Relaxed structures: Sc6Te2Se

One point defect at a time was put into Sc6Te2Se: Sc vacancy (next to 2 Se); Se interstitial. The perfect cell has 27 atoms. Its lattice was held, and the atoms relaxed.

A neutral Sc vacancy (next to 2 Se) in Sc6Te2Se (C2/m), 27-atom cell, relaxed in r2SCAN:
26
Lattice="5.763 5.7845 0.0091 -5.763 5.7845 -0.0091 -0.5401 0 9.2304" pbc="T T T"
Se -5.628 5.784 0.003
Sc -1.662 1.818 0.561
Sc -1.662 9.751 0.561
Te -3.009 3.844 2.308
Te 2.633 5.784 2.343
Te -3.009 7.725 2.308
Sc 0.403 3.818 2.614
Sc -5.3 5.784 2.641
Sc 0.403 7.751 2.614
Sc -1.834 1.913 4.192
Sc -1.858 5.784 4.234
Sc -1.834 9.656 4.192
Sc 1.301 1.923 5.02
Sc 1.255 5.784 5.002
Sc 1.301 9.646 5.02
Sc -0.94 3.79 6.574
Sc 4.862 5.784 6.621
Sc -0.94 7.779 6.574
Te 2.505 3.891 6.907
Te -3.278 5.784 6.888
Te 2.505 7.678 6.907
Sc 1.206 1.985 8.71
Sc 1.077 5.784 8.724
Sc 1.206 9.584 8.71
Se -0.667 3.877 9.222
Se -0.667 7.691 9.222

A neutral Sc vacancy (next to 2 Se) in Sc6Te2Se (C2/m), 27-atom cell, relaxed in PBEsol:
26
Lattice="5.6548 5.7329 0.0165 -5.6548 5.7329 -0.0165 -0.518 0 9.1412" pbc="T T T"
Se -5.524 5.733 -0.007
Sc -1.631 1.81 0.546
Sc -1.631 9.656 0.546
Te -2.936 3.82 2.293
Te 2.612 5.733 2.336
Te -2.936 7.646 2.293
Sc 0.404 3.777 2.569
Sc -5.223 5.733 2.605
Sc 0.404 7.688 2.569
Sc -1.783 1.904 4.16
Sc -1.799 5.733 4.195
Sc -1.783 9.562 4.16
Sc 1.237 5.733 4.948
Sc 1.28 1.908 4.965
Sc 1.28 9.558 4.965
Sc -0.903 3.766 6.52
Sc -0.903 7.7 6.52
Sc 4.787 5.733 6.567
Te 2.454 3.858 6.834
Te -3.212 5.733 6.807
Te 2.454 7.608 6.834
Sc 1.193 1.97 8.641
Sc 1.067 5.733 8.649
Sc 1.193 9.496 8.641
Se -0.673 3.869 9.134
Se -0.673 7.597 9.134

A neutral Se interstitial in Sc6Te2Se (C2/m), 27-atom cell, relaxed in r2SCAN:
28
Lattice="5.763 5.7845 0.0091 -5.763 5.7845 -0.0091 -0.5401 0 9.2304" pbc="T T T"
Se -0.058 3.856 0.057
Se 5.679 5.793 0.107
Se -0.084 7.704 0.098
Sc -1.737 1.955 0.563
Sc -1.737 5.758 0.563
Sc -1.755 9.641 0.629
Te -3.088 3.856 2.28
Te 2.739 5.802 2.413
Te -3.024 7.695 2.404
Sc 0.486 3.856 2.641
Sc -5.357 5.825 2.68
Sc 0.406 7.673 2.689
Sc -1.79 1.996 4.193
Sc -1.79 5.716 4.193
Sc -1.827 9.641 4.292
Sc 1.528 9.641 4.927
Sc 1.308 1.963 5.056
Sc 1.308 5.75 5.056
Se -0.425 9.641 6.476
Sc -0.911 3.856 6.61
Sc 4.83 6.273 6.705
Sc -0.933 7.224 6.696
Te 2.183 3.856 7.017
Te -3.308 5.788 6.964
Te 2.455 7.71 6.973
Sc 1.027 9.641 8.702
Sc 1.081 1.914 8.811
Sc 1.081 5.798 8.811

A neutral Se interstitial in Sc6Te2Se (C2/m), 27-atom cell, relaxed in PBEsol:
28
Lattice="5.6548 5.7329 0.0165 -5.6548 5.7329 -0.0165 -0.518 0 9.1412" pbc="T T T"
Se -0.045 3.822 0.043
Se 5.584 5.748 0.121
Se -0.071 7.629 0.105
Sc -1.704 1.941 0.547
Sc -1.704 5.703 0.547
Sc -1.713 9.555 0.612
Te -3.018 3.822 2.265
Te 2.711 5.752 2.404
Te -2.944 7.625 2.388
Sc 0.47 3.822 2.602
Sc -5.263 5.775 2.649
Sc 0.392 7.602 2.665
Sc -1.751 1.981 4.161
Sc -1.751 5.663 4.161
Sc -1.782 9.555 4.256
Sc 1.482 9.555 4.879
Sc 1.282 1.953 4.993
Sc 1.282 5.691 4.993
Se -0.443 9.555 6.447
Sc -0.912 3.822 6.554
Sc 4.773 6.232 6.668
Sc -0.882 7.144 6.652
Te 2.132 3.822 6.924
Te -3.259 5.74 6.867
Te 2.396 7.637 6.883
Sc 1.021 9.555 8.618
Sc 1.094 1.899 8.731
Sc 1.094 5.745 8.731
